Crystal record: In4S3 (Pnnm)

This crystal was derived from In4Se3 (Pnnm) by replacing Se by S.

LDA: plane-wave DFT (our DFT code), gave the structure
HSE06: hybrid DFT (VASP), at the LDA geometry
SevenNet-0: machine-learned potential, relaxed for itself

Computing times, on virtual CPUs of a shared Intel Xeon (Granite Rapids) server
Method | k-points | One run
LDA (our DFT code) | 2×2×6 | 3.3 min on 2 CPUs
r2SCAN+D4 (our DFT code) | 2×2×6 | 94 s on 4 CPUs
HSE06 (VASP) | 1×1×3 | not given
SevenNet-0 | n/a | under 1 s on 1 CPU
One run is the wall time to compute the 28-atom cell from scratch, at fixed geometry with those k-points, plus any analysis of its bands, orbitals and charges, which differs between methods.

The HSE06 k-mesh misses a band edge, which was reached by a step of 0.16 eV along the LDA bands. The formation energy's elemental references include the S8 molecule.

data_In4S3
_symmetry_space_group_name_H-M 'Pnnm'
_symmetry_Int_Tables_number 58
_cell_length_a 11.895
_cell_length_b 14.487
_cell_length_c 3.875
_cell_angle_alpha 90
_cell_angle_beta 90
_cell_angle_gamma 90
loop_
_atom_site_label
_atom_site_fract_x
_atom_site_fract_y
_atom_site_fract_z
S1 0.1624 0.4161 0
S2 0.1426 0.766 0
S3 0.1577 0.0886 0
In1 0.3965 0.423 0
In2 0.3593 0.0233 0
In3 0.4731 0.1873 0
In4 0.6609 0.297 0

At 0 K, SevenNet-0 finds no imaginary vibration in a supercell of 56 atoms.

Property | Method and value
Band gap (eV) | HSE06 gives 0.84
Formation energy (eV/atom) | LDA gives −0.505, SevenNet-0 gives −0.451
Volume per atom (Å³) | LDA gives 23.85, SevenNet-0 gives 26.90
Bulk modulus (GPa) | SevenNet-0 gives 25

PBEsol in the program VASP disagrees on the band gap, giving 0.33 eV. Local-orbital PBE in the program PySCF disagrees on the band gap, giving 0.36 eV.